Relaxed structures: SrGe2P2

Sheets with different numbers of (0001) layers were taken from layered SrGe2P2, stacked as in the bulk. Indices refer to the conventional cell of the ordered crystal (R-3m). Each sheet stands free in vacuum, and its atoms and in-plane lattice relaxed.

SrGe2P2 (R-3m), relaxed in rVV10 (our DFT code):
{"group": "R-3m", "cell": {"a": 3.95, "c": 25.997}, "sites": [["Ge", "6c", 0, 0, 0.2096], ["P", "6c", 0, 0, 0.4115], ["Sr", "3a", 0, 0, 0]]}

SrGe2P2 (R-3m), relaxed in BEEF-vdW (VASP):
{"group": "R-3m", "cell": {"a": 3.934, "c": 26.216}, "sites": [["Ge", "6c", 0, 0, 0.2104], ["P", "6c", 0, 0, 0.4113], ["Sr", "3a", 0, 0, 0]]}

A sheet of SrGe2P2 (R-3m), 1 layer, relaxed in r2SCAN+rVV10 (our DFT code):
5
Lattice="3.7886 0 0 -1.8943 3.281 0 0 0 19.4309" pbc="T T F"
Ge 1.894 1.094 6.436
P 0 2.187 7.644
Sr 0 0 9.715
P 1.894 1.094 11.787
Ge 0 2.187 12.995

A sheet of SrGe2P2 (R-3m), 1 layer, relaxed in rVV10 (our DFT code):
5
Lattice="3.866 0 0 -1.933 3.3481 0 0 0 19.4309" pbc="T T F"
Ge 1.933 1.116 6.413
P 0 2.232 7.652
Sr 0 0 9.715
P 1.933 1.116 11.779
Ge 0 2.232 13.018

A sheet of SrGe2P2 (R-3m), 1 layer, relaxed in BEEF-vdW (VASP):
5
Lattice="3.8585 0 0 -1.9293 3.3416 0 0 0 19.4309" pbc="T T F"
Ge 1.929 1.114 6.413
P 0 2.228 7.646
Sr 0 0 9.715
P 1.929 1.114 11.785
Ge 0 2.228 13.018

A sheet of SrGe2P2 (R-3m), 2 layers, relaxed in r2SCAN+rVV10 (our DFT code):
10
Lattice="3.8358 0 0 -1.9179 3.3219 0 0 0 28.0926" pbc="T T F"
Ge 1.918 1.107 6.566
P 0 2.215 7.767
Sr 0 0 9.818
P 1.918 1.107 11.876
Ge 0 2.215 13.031
Ge 0 0 15.062
P 1.918 1.107 16.217
Sr 0 2.215 18.275
P 0 0 20.325
Ge 1.918 1.107 21.526

A sheet of SrGe2P2 (R-3m), 2 layers, relaxed in rVV10 (our DFT code):
10
Lattice="3.91 0 0 -1.955 3.3861 0 0 0 28.0926" pbc="T T F"
Ge 1.955 1.129 6.399
P 0 2.257 7.63
Sr 0 0 9.674
P 1.955 1.129 11.724
Ge 0 2.257 12.917
Ge 0 0 15.175
P 1.955 1.129 16.368
Sr 0 2.257 18.418
P 0 0 20.463
Ge 1.955 1.129 21.694

A sheet of SrGe2P2 (R-3m), 2 layers, relaxed in BEEF-vdW (VASP):
10
Lattice="3.8991 0 0 -1.9496 3.3767 0 0 0 28.0926" pbc="T T F"
Ge 1.95 1.126 6.376
P 0 2.251 7.601
Sr 0 0 9.652
P 1.95 1.126 11.709
Ge 0 2.251 12.894
Ge 0 0 15.199
P 1.95 1.126 16.384
Sr 0 2.251 18.441
P 0 0 20.492
Ge 1.95 1.126 21.717
